Relaxed structures: W2Mo3N5

The amount of P in W2Mo3N5 was varied, by putting it in place of one N atom (site 1 of 3) in cells of 30 and 10 atoms. In each cell the atoms and the lattice relaxed.

W2Mo3N5 (P-6m2), relaxed in r2SCAN (VASP):
{"group": "P-6m2", "cell": {"a": 2.86, "c": 14.396}, "sites": [["Mo", "1a", 0, 0, 0], ["Mo", "2g", 0, 0, 0.4014], ["N", "1f", "2/3", "1/3", 0.5], ["N", "2i", "2/3", "1/3", 0.1047], ["N", "2i", "2/3", "1/3", 0.2968], ["W", "2g", 0, 0, 0.2006]]}

W2Mo3N5 (P-6m2), relaxed in PBEsol (VASP):
{"group": "P-6m2", "cell": {"a": 2.845, "c": 14.281}, "sites": [["Mo", "1a", 0, 0, 0], ["Mo", "2g", 0, 0, 0.4013], ["N", "1f", "2/3", "1/3", 0.5], ["N", "2i", "2/3", "1/3", 0.1037], ["N", "2i", "2/3", "1/3", 0.2976], ["W", "2g", 0, 0, 0.2005]]}

W2Mo3N5 (P-6m2), relaxed in SCAN+rVV10 (VASP):
{"group": "P-6m2", "cell": {"a": 2.845, "c": 14.374}, "sites": [["Mo", "1a", 0, 0, 0], ["Mo", "2g", 0, 0, 0.4015], ["N", "1f", "2/3", "1/3", 0.5], ["N", "2i", "2/3", "1/3", 0.1049], ["N", "2i", "2/3", "1/3", 0.297], ["W", "2g", 0, 0, 0.2008]]}

P substituting for N (site 1 of 3) in W2Mo3N5 (P-6m2), 6.67% P, relaxed in r2SCAN (VASP):
{"group": "P31m", "cell": {"a": 5.013, "c": 14.543}, "sites": [["Mo", "3c", 0, 0.3353, 0.5966], ["Mo", "3c", 0, 0.3381, 0.4015], ["Mo", "3c", 0, 0.3848, 0.0033], ["N", "1a", 0, 0, 0.1212], ["N", "1a", 0, 0, 0.3062], ["N", "1a", 0, 0, 0.5097], ["N", "1a", 0, 0, 0.7062], ["N", "2b", "1/3", "2/3", 0.1085], ["N", "2b", "1/3", "2/3", 0.2956], ["N", "2b", "1/3", "2/3", 0.4936], ["N", "2b", "1/3", "2/3", 0.6928], ["N", "2b", "1/3", "2/3", 0.8848], ["P", "1a", 0, 0, 0.9094], ["W", "3c", 0, 0.3309, 0.2046], ["W", "3c", 0, 0.3411, 0.793]]}

P substituting for N (site 1 of 3) in W2Mo3N5 (P-6m2), 6.67% P, relaxed in PBEsol (VASP):
{"group": "P31m", "cell": {"a": 4.985, "c": 14.419}, "sites": [["Mo", "3c", 0, 0.3345, 0.5964], ["Mo", "3c", 0, 0.3354, 0.4015], ["Mo", "3c", 0, 0.3826, 0.0038], ["N", "1a", 0, 0, 0.1192], ["N", "1a", 0, 0, 0.305], ["N", "1a", 0, 0, 0.5057], ["N", "1a", 0, 0, 0.7037], ["N", "2b", "1/3", "2/3", 0.1082], ["N", "2b", "1/3", "2/3", 0.2972], ["N", "2b", "1/3", "2/3", 0.4952], ["N", "2b", "1/3", "2/3", 0.6929], ["N", "2b", "1/3", "2/3", 0.8868], ["P", "1a", 0, 0, 0.9089], ["W", "3c", 0, 0.3308, 0.2045], ["W", "3c", 0, 0.343, 0.7927]]}

P substituting for N (site 1 of 3) in W2Mo3N5 (P-6m2), 6.67% P, relaxed in SCAN+rVV10 (VASP):
{"group": "P31m", "cell": {"a": 4.987, "c": 14.512}, "sites": [["Mo", "3c", 0, 0.3349, 0.5965], ["Mo", "3c", 0, 0.3381, 0.4011], ["Mo", "3c", 0, 0.384, 0.0036], ["N", "1a", 0, 0, 0.1201], ["N", "1a", 0, 0, 0.3051], ["N", "1a", 0, 0, 0.5082], ["N", "1a", 0, 0, 0.7055], ["N", "2b", "1/3", "2/3", 0.1091], ["N", "2b", "1/3", "2/3", 0.2958], ["N", "2b", "1/3", "2/3", 0.4941], ["N", "2b", "1/3", "2/3", 0.6933], ["N", "2b", "1/3", "2/3", 0.8856], ["P", "1a", 0, 0, 0.9088], ["W", "3c", 0, 0.3304, 0.2045], ["W", "3c", 0, 0.3422, 0.793]]}

P substituting for N (site 1 of 3) in W2Mo3N5 (P-6m2), 20% P, relaxed in r2SCAN (VASP):
10
Lattice="2.9145 0 0 -1.4572 2.524 0 0 0 14.8667" pbc="T T T"
Mo 0 0 0.265
N 1.457 0.841 1.794
W 0 0 3.118
N 1.457 0.841 4.488
Mo 0 0 5.966
N 1.457 0.841 7.359
Mo 0 0 8.774
N 1.457 0.841 10.165
W 0 0 11.603
P 1.457 0.841 13.369

P substituting for N (site 1 of 3) in W2Mo3N5 (P-6m2), 20% P, relaxed in PBEsol (VASP):
10
Lattice="2.8907 0 0 -1.4453 2.5034 0 0 0 14.8436" pbc="T T T"
Mo 0 0 0.298
N 1.445 0.834 1.788
W 0 0 3.122
N 1.445 0.834 4.493
Mo 0 0 5.954
N 1.445 0.834 7.345
Mo 0 0 8.747
N 1.445 0.834 10.135
W 0 0 11.558
P 1.445 0.834 13.356

P substituting for N (site 1 of 3) in W2Mo3N5 (P-6m2), 20% P, relaxed in SCAN+rVV10 (VASP):
10
Lattice="2.8955 0 0 -1.4478 2.5076 0 0 0 14.8761" pbc="T T T"
Mo 0 0 0.276
N 1.448 0.836 1.799
W 0 0 3.124
N 1.448 0.836 4.491
Mo 0 0 5.968
N 1.448 0.836 7.362
Mo 0 0 8.777
N 1.448 0.836 10.166
W 0 0 11.603
P 1.448 0.836 13.376
